Relaxed structures: ZnPtF6

A uniaxial stress strained ZnPtF6 along [11-20]. Positive strain is tensile. The atoms and the rest of the lattice relaxed, so that the only stress is the imposed one.

ZnPtF6 (R-3), relaxed in vdW-DF-cx (Quantum ESPRESSO):
{"group": "R-3", "cell": {"a": 4.968, "c": 13.832}, "sites": [["F", "18f", 0.0071, 0.324, 0.0822], ["Pt", "3a", 0, 0, 0], ["Zn", "3b", 0, 0, 0.5]]}

ZnPtF6 (R-3), relaxed in WC (SIESTA):
{"group": "R-3", "cell": {"a": 4.967, "c": 13.779}, "sites": [["F", "18f", 0.0049, 0.6822, 0.0821], ["Pt", "3a", 0, 0, 0], ["Zn", "3b", 0, 0, 0.5]]}

ZnPtF6 (R-3), -1% uniaxial strain along [11-20], relaxed in PBEsol (GPAW):
{"group": "P-1", "cell": {"a": 4.937, "b": 4.977, "c": 5.404, "alpha": 62.99, "beta": 62.84, "gamma": 60.28}, "sites": [["F", "2i", 0.0939, 0.3923, 0.7546], ["F", "2i", 0.2422, 0.905, 0.2476], ["F", "2i", 0.3943, 0.7587, 0.7537], ["Pt", "1a", 0, 0, 0], ["Zn", "1h", 0.5, 0.5, 0.5]]}

ZnPtF6 (R-3), -1% uniaxial strain along [11-20], relaxed in WC (SIESTA):
{"group": "P-1", "cell": {"a": 4.919, "b": 4.957, "c": 5.413, "alpha": 90.11, "beta": 117.02, "gamma": 119.72}, "sites": [["F", "2i", 0.1562, 0.9138, 0.7535], ["F", "2i", 0.1616, 0.76, 0.2467], ["F", "2i", 0.4848, 0.4003, 0.2456], ["Pt", "1a", 0, 0, 0], ["Zn", "1g", 0, 0.5, 0.5]]}

ZnPtF6 (R-3), -0.5% uniaxial strain along [11-20], relaxed in PBEsol (GPAW):
{"group": "P-1", "cell": {"a": 4.962, "b": 4.983, "c": 5.406, "alpha": 90.04, "beta": 117.31, "gamma": 119.86}, "sites": [["F", "2i", 0.1461, 0.9044, 0.7528], ["F", "2i", 0.1519, 0.7587, 0.2464], ["F", "2i", 0.487, 0.392, 0.2459], ["Pt", "1a", 0, 0, 0], ["Zn", "1g", 0, 0.5, 0.5]]}

ZnPtF6 (R-3), -0.5% uniaxial strain along [11-20], relaxed in WC (SIESTA):
{"group": "P-1", "cell": {"a": 4.944, "b": 4.958, "c": 5.415, "alpha": 62.89, "beta": 62.85, "gamma": 60.1}, "sites": [["F", "2i", 0.0856, 0.4005, 0.7539], ["F", "2i", 0.2413, 0.9137, 0.2464], ["F", "2i", 0.401, 0.7597, 0.7535], ["Pt", "1a", 0, 0, 0], ["Zn", "1h", 0.5, 0.5, 0.5]]}

ZnPtF6 (R-3), +0.5% uniaxial strain along [11-20], relaxed in PBEsol (GPAW):
{"group": "P-1", "cell": {"a": 4.996, "b": 4.996, "c": 5.396, "alpha": 62.57, "beta": 62.56, "gamma": 60.21}, "sites": [["F", "2i", 0.0974, 0.7583, 0.7531], ["F", "2i", 0.2406, 0.6097, 0.2465], ["F", "2i", 0.3909, 0.0971, 0.7535], ["Pt", "1a", 0, 0, 0], ["Zn", "1h", 0.5, 0.5, 0.5]]}

ZnPtF6 (R-3), +0.5% uniaxial strain along [11-20], relaxed in WC (SIESTA):
{"group": "P-1", "cell": {"a": 4.971, "b": 4.971, "c": 5.399, "alpha": 62.79, "beta": 62.78, "gamma": 60.3}, "sites": [["F", "2i", 0.0879, 0.7596, 0.7527], ["F", "2i", 0.2398, 0.6013, 0.2461], ["F", "2i", 0.3991, 0.088, 0.7535], ["Pt", "1a", 0, 0, 0], ["Zn", "1h", 0.5, 0.5, 0.5]]}

ZnPtF6 (R-3), +1% uniaxial strain along [11-20], relaxed in PBEsol (GPAW):
{"group": "P-1", "cell": {"a": 5.001, "b": 5.001, "c": 5.382, "alpha": 62.66, "beta": 62.65, "gamma": 60.47}, "sites": [["F", "2i", 0.0984, 0.758, 0.7525], ["F", "2i", 0.2402, 0.611, 0.246], ["F", "2i", 0.3897, 0.0984, 0.7534], ["Pt", "1a", 0, 0, 0], ["Zn", "1h", 0.5, 0.5, 0.5]]}

ZnPtF6 (R-3), +1% uniaxial strain along [11-20], relaxed in vdW-DF-cx (Quantum ESPRESSO):
{"group": "P-1", "cell": {"a": 4.974, "b": 4.982, "c": 5.401, "alpha": 62.97, "beta": 62.94, "gamma": 60.56}, "sites": [["F", "2i", 0.0912, 0.7577, 0.7523], ["F", "2i", 0.2406, 0.6038, 0.2456], ["F", "2i", 0.3972, 0.0917, 0.7531], ["Pt", "1a", 0, 0, 0], ["Zn", "1h", 0.5, 0.5, 0.5]]}

ZnPtF6 (R-3), +1% uniaxial strain along [11-20], relaxed in WC (SIESTA):
{"group": "P-1", "cell": {"a": 4.972, "b": 4.974, "c": 5.384, "alpha": 62.92, "beta": 62.89, "gamma": 60.6}, "sites": [["F", "2i", 0.0888, 0.7592, 0.752], ["F", "2i", 0.2391, 0.6026, 0.2455], ["F", "2i", 0.3984, 0.0889, 0.7535], ["Pt", "1a", 0, 0, 0], ["Zn", "1h", 0.5, 0.5, 0.5]]}

ZnPtF6 (R-3), +1% uniaxial strain along [11-20], other dimensions held, relaxed in PBEsol (GPAW):
{"group": "P-1", "cell": {"a": 5.0, "b": 5.0, "c": 5.405, "alpha": 62.6, "beta": 62.6, "gamma": 60.49}, "sites": [["F", "2i", 0.0984, 0.3901, 0.7534], ["F", "2i", 0.2424, 0.9006, 0.2465], ["F", "2i", 0.388, 0.7603, 0.7534], ["Pt", "1a", 0, 0, 0], ["Zn", "1h", 0.5, 0.5, 0.5]]}

ZnPtF6 (R-3), +1% uniaxial strain along [11-20], other dimensions held, relaxed in WC (SIESTA):
{"group": "P-1", "cell": {"a": 4.981, "b": 4.981, "c": 5.415, "alpha": 62.77, "beta": 62.77, "gamma": 60.49}, "sites": [["F", "2i", 0.0893, 0.398, 0.7535], ["F", "2i", 0.2412, 0.9096, 0.2467], ["F", "2i", 0.3959, 0.7611, 0.7538], ["Pt", "1a", 0, 0, 0], ["Zn", "1h", 0.5, 0.5, 0.5]]}
